Computed properties of Sr2Hg4In2BiSb (Cm)

Sr2Hg4In2BiSb was built from SrHg2InBi (C2/m; itself made from SrHg2Sn2 by substitution) by replacing 50% of the Bi by Sb in an ordered pattern.

How was it computed?
We optimised the atoms and lattice with plane-wave r2SCAN in VASP, keeping the symmetry. We then ran the hybrid HSE06 (VASP) on the result. For comparison we relaxed it with PBEsol (Quantum ESPRESSO).

Computing times, on virtual CPUs of a shared AMD EPYC server
Method | k-points | One run
r2SCAN (VASP) | 7×7×4 | not given
r2SCAN (GPAW) | 7×7×4 | 18 min on 8 CPUs
PBEsol (Quantum ESPRESSO) | 7×7×4 | not given
r2SCAN+rVV10 (VASP) | 7×7×4 | not given
rMGGAC (VASP) | 7×7×4 | not given
HSE06 (VASP) | 6×6×4 | not given
One run is the wall time to compute the 10-atom cell from scratch, at fixed geometry with those k-points, plus any analysis of its bands, orbitals and charges, which differs between methods. HSE06 (VASP) takes its exact exchange from every second k-point along each axis.

HSE06 tends to make a metal's bands too wide and its moments too large, so a GGA is often nearer to measurement. The density of states is a broadened average over interpolated bands, and can be 20% or more from the value at the Fermi level itself. The k-mesh alone can make changes of about 3% in the density of states, so its trend here is hardly resolved.

Where are the atoms?
The crystal is monoclinic (Cm). Its primitive cell in JSON:
{"lattice_angstrom": [[4.1508, 4.7833, -2.5594], [4.1508, 4.7833, 2.5594], [3.5649, -9.5216, 0.0]], "species": ["Sr", "Sr", "In", "In", "Hg", "Hg", "Hg", "Hg", "Sb", "Bi"], "fractional": [[0.1701, 0.1701, 0.7187], [0.8283, 0.8283, 0.2791], [0.4295, 0.4295, 0.5823], [0.5697, 0.5697, 0.4252], [0.1441, 0.1441, 0.3714], [0.8437, 0.8437, 0.6132], [0.407, 0.407, 0.1112], [0.5955, 0.5955, 0.8945], [0.1389, 0.1389, 0.0746], [0.8733, 0.8733, 0.9298]]}

What does the calculation predict?
Property | r2SCAN | HSE06 | PBEsol
Formation energy (eV/atom) | −0.425 | n/a | −0.395
Volume per atom (Å³) | 28.96 | n/a | 27.68
Density of states within 0.4 eV of E_F (states/eV per atom) | 0.26 | 0.20 | 0.31

It has no band gap in r2SCAN. It has none in HSE06 either.

What is known of its stability?
At 0 K, the machine-learned potential PET-OMAD-S finds no imaginary vibration in a supercell of 40 atoms.